Relaxed structures: Hf5Zr2N7

Biaxial strain was applied to Hf5Zr2N7 in the (010) plane. Positive strain is tensile. Indices refer to the conventional cell of the ordered crystal (C2/m). On the cubic axes of the simpler crystal in which Zr and Hf aren't told apart, (010) is of the type {110}. The atoms and the rest of the lattice relaxed, so that the only stress is the imposed one.

Hf5Zr2N7 (C2/m), -1% biaxial strain in the (010) plane, relaxed in PBE (GPAW):
{"group": "C2/m", "cell": {"a": 13.912, "b": 3.245, "c": 7.819, "beta": 111.9}, "sites": [["Hf", "2a", 0, 0, 0], ["Hf", "4i", 0.0728, 0.5, 0.7145], ["Hf", "4i", 0.1434, 0, 0.4272], ["N", "2c", 0, 0, 0.5], ["N", "4i", 0.0696, 0.5, 0.2145], ["N", "4i", 0.1395, 0, 0.9246], ["N", "4i", 0.2129, 0.5, 0.638], ["Zr", "4i", 0.2148, 0.5, 0.1417]]}

Hf5Zr2N7 (C2/m), +1% biaxial strain in the (010) plane, relaxed in PBE (GPAW):
{"group": "C2/m", "cell": {"a": 14.193, "b": 3.201, "c": 7.977, "beta": 111.9}, "sites": [["Hf", "2a", 0, 0, 0], ["Hf", "4i", 0.0731, 0.5, 0.7143], ["Hf", "4i", 0.1436, 0, 0.4269], ["N", "2c", 0, 0, 0.5], ["N", "4i", 0.0693, 0.5, 0.2145], ["N", "4i", 0.1389, 0, 0.9241], ["N", "4i", 0.2127, 0.5, 0.6375], ["Zr", "4i", 0.215, 0.5, 0.1414]]}

Hf5Zr2N7 (C2/m), +2% biaxial strain in the (010) plane, relaxed in PBE (GPAW):
{"group": "C2/m", "cell": {"a": 14.333, "b": 3.179, "c": 8.056, "beta": 111.9}, "sites": [["Hf", "2a", 0, 0, 0], ["Hf", "4i", 0.0732, 0.5, 0.7141], ["Hf", "4i", 0.1438, 0, 0.4267], ["N", "2c", 0, 0, 0.5], ["N", "4i", 0.0691, 0.5, 0.2144], ["N", "4i", 0.1386, 0, 0.9238], ["N", "4i", 0.2125, 0.5, 0.6372], ["Zr", "4i", 0.2152, 0.5, 0.1414]]}

Hf5Zr2N7 (C2/m), +2% biaxial strain in the (010) plane, other dimensions held, relaxed in PBE (GPAW):
{"group": "C2/m", "cell": {"a": 14.333, "b": 3.222, "c": 8.056, "beta": 111.9}, "sites": [["Hf", "2a", 0, 0, 0], ["Hf", "4i", 0.0732, 0.5, 0.7144], ["Hf", "4i", 0.1438, 0, 0.4267], ["N", "2c", 0, 0, 0.5], ["N", "4i", 0.0691, 0.5, 0.2145], ["N", "4i", 0.1385, 0, 0.9235], ["N", "4i", 0.2124, 0.5, 0.637], ["Zr", "4i", 0.2151, 0.5, 0.1413]]}
